Relaxed structures: MgPb3S2Se2

In MgPb3S2Se2, every Pb atom was replaced by Zn, Cd, Sn or Hg. Each began in the structure of MgPb3S2Se2, and the atoms and the lattice relaxed within its symmetry.

MgPb3S2Se2 (R3m), relaxed in HSE06:
{"group": "R3m", "cell": {"a": 4.15, "c": 41.314}, "sites": [["Mg", "3a", 0, 0, 0.5036], ["Pb", "3a", 0, 0, 0.2463], ["Pb", "3a", 0, 0, 0.7548], ["Pb", "3a", 0, 0, 0.9975], ["S", "3a", 0, 0, 0.6208], ["S", "3a", 0, 0, 0.8681], ["Se", "3a", 0, 0, 0.1336], ["Se", "3a", 0, 0, 0.3753]]}

MgPb3S2Se2 (R3m), relaxed in HSEsol:
{"group": "R3m", "cell": {"a": 4.109, "c": 40.863}, "sites": [["Mg", "3a", 0, 0, 0.4965], ["Pb", "3a", 0, 0, 0.0026], ["Pb", "3a", 0, 0, 0.2454], ["Pb", "3a", 0, 0, 0.7537], ["S", "3a", 0, 0, 0.1316], ["S", "3a", 0, 0, 0.379], ["Se", "3a", 0, 0, 0.6247], ["Se", "3a", 0, 0, 0.8664]]}

MgZn3S2Se2 (R3m), unstable to distortion according to a learned potential, relaxed in r2SCAN:
{"group": "R3m", "cell": {"a": 3.7, "c": 36.212}, "sites": [["Mg", "3a", 0, 0, 0.4961], ["S", "3a", 0, 0, 0.1223], ["S", "3a", 0, 0, 0.3767], ["Se", "3a", 0, 0, 0.6275], ["Se", "3a", 0, 0, 0.8758], ["Zn", "3a", 0, 0, 0.0027], ["Zn", "3a", 0, 0, 0.2503], ["Zn", "3a", 0, 0, 0.7486]]}

MgZn3S2Se2 (R3m), unstable to distortion according to a learned potential, relaxed in PBEsol:
{"group": "R3m", "cell": {"a": 3.666, "c": 36.038}, "sites": [["Mg", "3a", 0, 0, 0.5041], ["S", "3a", 0, 0, 0.6236], ["S", "3a", 0, 0, 0.8785], ["Se", "3a", 0, 0, 0.124], ["Se", "3a", 0, 0, 0.3726], ["Zn", "3a", 0, 0, 0.2514], ["Zn", "3a", 0, 0, 0.7493], ["Zn", "3a", 0, 0, 0.9965]]}

MgZn3S2Se2 (R3m), unstable to distortion according to a learned potential, relaxed in HSE06:
{"group": "R3m", "cell": {"a": 3.706, "c": 36.274}, "sites": [["Mg", "3a", 0, 0, 0.5039], ["S", "3a", 0, 0, 0.6231], ["S", "3a", 0, 0, 0.8775], ["Se", "3a", 0, 0, 0.1244], ["Se", "3a", 0, 0, 0.3725], ["Zn", "3a", 0, 0, 0.2513], ["Zn", "3a", 0, 0, 0.7499], ["Zn", "3a", 0, 0, 0.9974]]}

MgZn3S2Se2 (R3m), unstable to distortion according to a learned potential, relaxed in HSEsol:
{"group": "R3m", "cell": {"a": 3.669, "c": 35.913}, "sites": [["Mg", "3a", 0, 0, 0.4962], ["S", "3a", 0, 0, 0.1219], ["S", "3a", 0, 0, 0.3766], ["Se", "3a", 0, 0, 0.6275], ["Se", "3a", 0, 0, 0.8758], ["Zn", "3a", 0, 0, 0.0028], ["Zn", "3a", 0, 0, 0.2505], ["Zn", "3a", 0, 0, 0.7487]]}

MgCd3S2Se2 (R3m), relaxed in PBEsol:
{"group": "R3m", "cell": {"a": 3.867, "c": 37.907}, "sites": [["Cd", "3a", 0, 0, 0.0032], ["Cd", "3a", 0, 0, 0.2485], ["Cd", "3a", 0, 0, 0.7511], ["Mg", "3a", 0, 0, 0.4964], ["S", "3a", 0, 0, 0.1258], ["S", "3a", 0, 0, 0.3776], ["Se", "3a", 0, 0, 0.6261], ["Se", "3a", 0, 0, 0.8714]]}

MgCd3S2Se2 (R3m), relaxed in HSEsol:
{"group": "R3m", "cell": {"a": 3.859, "c": 37.82}, "sites": [["Cd", "3a", 0, 0, 0.2488], ["Cd", "3a", 0, 0, 0.7515], ["Cd", "3a", 0, 0, 0.997], ["Mg", "3a", 0, 0, 0.5034], ["S", "3a", 0, 0, 0.6225], ["S", "3a", 0, 0, 0.8741], ["Se", "3a", 0, 0, 0.1287], ["Se", "3a", 0, 0, 0.3739]]}

MgSn3S2Se2 (R3m), relaxed in PBEsol:
{"group": "R3m", "cell": {"a": 4.051, "c": 39.962}, "sites": [["Mg", "3a", 0, 0, 0.5042], ["S", "3a", 0, 0, 0.6212], ["S", "3a", 0, 0, 0.8697], ["Se", "3a", 0, 0, 0.1321], ["Se", "3a", 0, 0, 0.3746], ["Sn", "3a", 0, 0, 0.2475], ["Sn", "3a", 0, 0, 0.7536], ["Sn", "3a", 0, 0, 0.9971]]}

MgSn3S2Se2 (R3m), relaxed in HSE06:
{"group": "R3m", "cell": {"a": 4.08, "c": 40.861}, "sites": [["Mg", "3a", 0, 0, 0.4937], ["S", "3a", 0, 0, 0.1328], ["S", "3a", 0, 0, 0.3802], ["Se", "3a", 0, 0, 0.6265], ["Se", "3a", 0, 0, 0.8698], ["Sn", "3a", 0, 0, 0.001], ["Sn", "3a", 0, 0, 0.2448], ["Sn", "3a", 0, 0, 0.7512]]}

MgSn3S2Se2 (R3m), relaxed in HSEsol:
{"group": "R3m", "cell": {"a": 4.045, "c": 40.044}, "sites": [["Mg", "3a", 0, 0, 0.5047], ["S", "3a", 0, 0, 0.6209], ["S", "3a", 0, 0, 0.869], ["Se", "3a", 0, 0, 0.1315], ["Se", "3a", 0, 0, 0.3743], ["Sn", "3a", 0, 0, 0.2479], ["Sn", "3a", 0, 0, 0.7541], ["Sn", "3a", 0, 0, 0.9977]]}

MgHg3S2Se2 (R3m), unstable to distortion according to a learned potential, relaxed in r2SCAN:
{"group": "R3m", "cell": {"a": 3.927, "c": 38.889}, "sites": [["Hg", "3a", 0, 0, 0.2491], ["Hg", "3a", 0, 0, 0.7519], ["Hg", "3a", 0, 0, 0.9969], ["Mg", "3a", 0, 0, 0.5046], ["S", "3a", 0, 0, 0.6219], ["S", "3a", 0, 0, 0.872], ["Se", "3a", 0, 0, 0.1294], ["Se", "3a", 0, 0, 0.3742]]}

MgHg3S2Se2 (R3m), unstable to distortion according to a learned potential, relaxed in PBEsol:
{"group": "R3m", "cell": {"a": 3.89, "c": 38.47}, "sites": [["Hg", "3a", 0, 0, 0.0034], ["Hg", "3a", 0, 0, 0.2484], ["Hg", "3a", 0, 0, 0.7509], ["Mg", "3a", 0, 0, 0.4952], ["S", "3a", 0, 0, 0.1274], ["S", "3a", 0, 0, 0.3779], ["Se", "3a", 0, 0, 0.6259], ["Se", "3a", 0, 0, 0.8709]]}

MgHg3S2Se2 (R3m), unstable to distortion according to a learned potential, relaxed in HSE06:
{"group": "R3m", "cell": {"a": 3.924, "c": 38.727}, "sites": [["Hg", "3a", 0, 0, 0.249], ["Hg", "3a", 0, 0, 0.7523], ["Hg", "3a", 0, 0, 0.9971], ["Mg", "3a", 0, 0, 0.5045], ["S", "3a", 0, 0, 0.6216], ["S", "3a", 0, 0, 0.8723], ["Se", "3a", 0, 0, 0.1292], ["Se", "3a", 0, 0, 0.374]]}

MgHg3S2Se2 (R3m), unstable to distortion according to a learned potential, relaxed in HSEsol:
{"group": "R3m", "cell": {"a": 3.881, "c": 38.29}, "sites": [["Hg", "3a", 0, 0, 0.249], ["Hg", "3a", 0, 0, 0.7519], ["Hg", "3a", 0, 0, 0.9969], ["Mg", "3a", 0, 0, 0.5044], ["S", "3a", 0, 0, 0.622], ["S", "3a", 0, 0, 0.8728], ["Se", "3a", 0, 0, 0.129], ["Se", "3a", 0, 0, 0.374]]}

MgCd3S2Se2 (R3m), held on the lattice of MgPb3S2Se2, relaxed in r2SCAN:
{"group": "R3m", "cell": {"a": 4.151, "c": 41.46}, "sites": [["Cd", "3a", 0, 0, 0.0051], ["Cd", "3a", 0, 0, 0.2579], ["Cd", "3a", 0, 0, 0.7584], ["Mg", "3a", 0, 0, 0.5134], ["S", "3a", 0, 0, 0.614], ["S", "3a", 0, 0, 0.8659], ["Se", "3a", 0, 0, 0.1193], ["Se", "3a", 0, 0, 0.3659]]}

MgCd3S2Se2 (R3m), held on the lattice of MgPb3S2Se2, relaxed in PBEsol:
{"group": "R3m", "cell": {"a": 4.116, "c": 40.885}, "sites": [["Cd", "3a", 0, 0, 0.2426], ["Cd", "3a", 0, 0, 0.743], ["Cd", "3a", 0, 0, 0.9957], ["Mg", "3a", 0, 0, 0.4879], ["S", "3a", 0, 0, 0.1329], ["S", "3a", 0, 0, 0.3851], ["Se", "3a", 0, 0, 0.633], ["Se", "3a", 0, 0, 0.8798]]}

MgCd3S2Se2 (R3m), held on the lattice of MgPb3S2Se2, relaxed in HSE06:
{"group": "R3m", "cell": {"a": 4.15, "c": 41.32}, "sites": [["Cd", "3a", 0, 0, 0.0061], ["Cd", "3a", 0, 0, 0.2585], ["Cd", "3a", 0, 0, 0.7598], ["Mg", "3a", 0, 0, 0.5142], ["S", "3a", 0, 0, 0.6126], ["S", "3a", 0, 0, 0.8648], ["Se", "3a", 0, 0, 0.119], ["Se", "3a", 0, 0, 0.3652]]}

MgCd3S2Se2 (R3m), held on the lattice of MgPb3S2Se2, relaxed in HSEsol:
{"group": "R3m", "cell": {"a": 4.109, "c": 40.862}, "sites": [["Cd", "3a", 0, 0, 0.0051], ["Cd", "3a", 0, 0, 0.2577], ["Cd", "3a", 0, 0, 0.7584], ["Mg", "3a", 0, 0, 0.5129], ["S", "3a", 0, 0, 0.614], ["S", "3a", 0, 0, 0.8664], ["Se", "3a", 0, 0, 0.1195], ["Se", "3a", 0, 0, 0.3661]]}
